Relaxed structures: NbNi7

One point defect at a time was put into NbNi7: Ni vacancy (site 1 of 3); Ni vacancy (site 3 of 3); Nb-on-Ni antisite (site 3 of 3). The perfect cell has 24 atoms. Its lattice was held, and the atoms relaxed.

A neutral Ni vacancy (site 1 of 3) in NbNi7 (P-6m2), 24-atom cell, relaxed in r2SCAN:
{"group": "R32", "cell": {"a": 8.743, "c": 12.231}, "sites": [["Nb", "9d", 0, 0.3335, 0], ["Ni", "6c", 0, 0, 0.1678], ["Ni", "9d", 0, 0.8351, 0], ["Ni", "9e", 0, 0.5071, 0.5], ["Ni", "18f", 0.0003, 0.8362, 0.3349], ["Ni", "18f", 0.0009, 0.5064, 0.1665]]}

A neutral Ni vacancy (site 1 of 3) in NbNi7 (P-6m2), 24-atom cell, relaxed in PBEsol:
{"group": "R32", "cell": {"a": 8.717, "c": 12.195}, "sites": [["Nb", "9d", 0, 0.3335, 0], ["Ni", "6c", 0, 0, 0.1678], ["Ni", "9d", 0, 0.835, 0], ["Ni", "9e", 0, 0.5068, 0.5], ["Ni", "18f", 0.0002, 0.8362, 0.335], ["Ni", "18f", 0.0009, 0.5061, 0.1665]]}

A neutral Ni vacancy (site 3 of 3) in NbNi7 (P-6m2), 24-atom cell, relaxed in r2SCAN:
23
Lattice="-2.5239 4.3716 -4.0771 5.0478 0 -4.0771 -2.5239 -4.3716 -4.0771" pbc="T T T"
Ni 0.01 -1.482 -10.163
Ni 1.272 -2.159 -8.162
Ni -2.531 -0.015 -8.167
Ni 2.516 -0.023 -8.153
Ni 1.267 2.187 -8.156
Nb -0.066 0.046 -8.056
Ni 1.219 -3.634 -6.108
Ni 0.012 -1.544 -6.119
Ni 2.547 -1.471 -6.116
Ni -2.485 -1.423 -6.116
Ni -3.713 0.74 -6.09
Ni 1.343 0.762 -6.112
Ni 3.757 0.761 -6.124
Ni -2.498 2.846 -6.141
Ni -0.01 2.864 -6.115
Nb -0.073 0.034 -4.176
Ni -1.261 -2.191 -4.076
Ni 1.278 -2.167 -4.079
Ni 2.506 -0.022 -4.069
Nb 5.033 0.009 -4.077
Ni -1.252 2.199 -4.065
Ni 1.242 2.197 -4.077
Ni 1.288 0.732 -2.068

A neutral Ni vacancy (site 3 of 3) in NbNi7 (P-6m2), 24-atom cell, relaxed in PBEsol:
23
Lattice="-2.5164 4.3585 -4.0649 5.0327 0 -4.0649 -2.5164 -4.3585 -4.0649" pbc="T T T"
Ni 0.01 -1.475 -10.133
Ni 1.269 -2.155 -8.137
Ni -2.523 -0.013 -8.14
Ni 2.508 -0.021 -8.13
Ni 1.262 2.181 -8.131
Nb -0.064 0.044 -8.031
Ni 1.218 -3.625 -6.088
Ni 0.012 -1.538 -6.1
Ni 2.537 -1.465 -6.097
Ni -2.478 -1.42 -6.098
Ni -3.706 0.738 -6.072
Ni 1.338 0.758 -6.094
Ni 3.749 0.757 -6.107
Ni -2.492 2.841 -6.123
Ni -0.009 2.856 -6.097
Nb -0.07 0.033 -4.164
Ni -1.258 -2.183 -4.064
Ni 1.272 -2.162 -4.065
Ni 2.5 -0.021 -4.058
Nb 5.02 0.007 -4.065
Ni -1.25 2.191 -4.055
Ni 1.238 2.191 -4.065
Ni 1.283 0.729 -2.062

A neutral Nb-on-Ni antisite (site 3 of 3) in NbNi7 (P-6m2), 24-atom cell, relaxed in r2SCAN:
24
Lattice="-2.5239 4.3716 -4.0771 5.0478 0 -4.0771 -2.5239 -4.3716 -4.0771" pbc="T T T"
Nb 0.087 -0.082 -8.322
Ni -2.509 -0.03 -8.191
Ni -1.227 2.151 -8.211
Ni 1.239 2.152 -8.152
Ni 1.294 -2.206 -8.142
Ni -3.818 0.785 -6.169
Ni 2.502 2.817 -6.156
Ni -1.189 -3.575 -6.075
Ni 1.194 -3.594 -6.14
Ni -2.552 -1.453 -6.1
Ni -0.003 -1.456 -6.119
Ni 2.501 -1.444 -6.116
Ni 1.259 0.731 -6.113
Nb -1.374 0.794 -6.116
Ni 3.71 0.763 -6.091
Ni -0.018 2.937 -6.131
Ni -1.244 -2.149 -4.079
Ni 2.557 -0.018 -4.089
Nb 5.043 0.003 -4.077
Ni 1.251 2.192 -4.077
Ni -2.477 -0.013 -4.021
Ni -1.228 2.188 -4.041
Nb 0.115 -0.034 -3.909
Ni -0.065 -1.457 -1.985

A neutral Nb-on-Ni antisite (site 3 of 3) in NbNi7 (P-6m2), 24-atom cell, relaxed in PBEsol:
24
Lattice="-2.5164 4.3585 -4.0649 5.0327 0 -4.0649 -2.5164 -4.3585 -4.0649" pbc="T T T"
Ni 1.227 0.778 -10.21
Nb 0.077 -0.073 -8.281
Ni -2.505 -0.028 -8.165
Ni -1.225 2.151 -8.181
Ni 1.288 -2.197 -8.121
Ni 1.239 2.149 -8.128
Ni -1.19 -3.572 -6.061
Ni 1.195 -3.586 -6.12
Ni -2.539 -1.451 -6.084
Ni 0 -1.457 -6.1
Ni 2.498 -1.442 -6.097
Ni 1.262 0.728 -6.095
Nb -1.364 0.788 -6.097
Ni 3.702 0.758 -6.075
Ni 2.498 2.817 -6.134
Ni -0.013 2.924 -6.11
Ni -1.242 -2.147 -4.066
Ni 2.546 -0.017 -4.074
Nb 5.025 0.004 -4.065
Ni 1.248 2.185 -4.065
Ni -2.475 -0.014 -4.013
Ni -1.228 2.183 -4.029
Nb 0.102 -0.03 -3.913
Ni -0.06 -1.451 -1.985
